Li2AlZn (Pmma)

This crystal was modelled from LiAl (Fd-3m) by making a 2 + 2 superlattice of Al and Zn (001) planes.

Method
The geometry is from PBEsol (420 eV cutoff) under symmetry constraints.

Computing times, on virtual CPUs of a shared Intel Xeon (Granite Rapids) server
Method | k-points | One run
PBEsol | 9×9×6 | 49 s on 1 CPU
One run is the wall time to compute the 8-atom cell from scratch, at fixed geometry with those k-points, plus any analysis of its bands, orbitals and charges, which differs between methods.

The density of states is a broadened average over interpolated bands, and can be 20% or more from the value at the Fermi level itself. The resistivity is only the part that phonons cause in a perfect, ordered crystal, by the Boltzmann equation with harmonic phonons and no thermal expansion. In tests, half of 39 compounds measured 1.2 to 2 times PBEsol's, in part from their defects. A third measured more, carbides often several times as much, and a few somewhat less. The mean over directions is the inverse of the mean conductivity, and is near a polycrystal's value.

Properties
Formation energy (eV/atom): PBEsol gives −0.217
Volume per atom (Å³): PBEsol gives 14.63
Resistivity from phonons at 300 K (mean over directions), in μΩ cm: PBEsol gives 7.33
Bulk modulus (GPa): PBEsol gives 49
Density of states within 0.4 eV of E_F (states/eV per atom): PBEsol gives 0.23
Shear modulus (GPa): PBEsol gives 42
Debye temperature from elasticity (K): PBEsol gives 501

It has no band gap in PBEsol, and the states at the Fermi level are mainly Al p.

Experiment
A sample of this composition has been made, with a cell that fits Fd-3m (Dmytriv, 2023).

Stability
At 0 K, PBEsol finds no imaginary vibration in a supercell of 144 atoms.

Structure
The crystal is orthorhombic (Pmma). Its primitive cell in JSON:
{"lattice_angstrom": [[4.3519, 0.0, 0.0], [0.0, 4.3531, 0.0], [0.0, 0.0, 6.1775]], "species": ["Li", "Li", "Li", "Li", "Zn", "Zn", "Al", "Al"], "fractional": [[0.0, 0.5, 0.2616], [0.5, 0.0, 0.7395], [0.5, 0.5, 0.0105], [0.0, 0.0, 0.4884], [0.5, 0.0, 0.2538], [0.5, 0.5, 0.4962], [0.0, 0.5, 0.7432], [0.0, 0.0, 0.0068]]}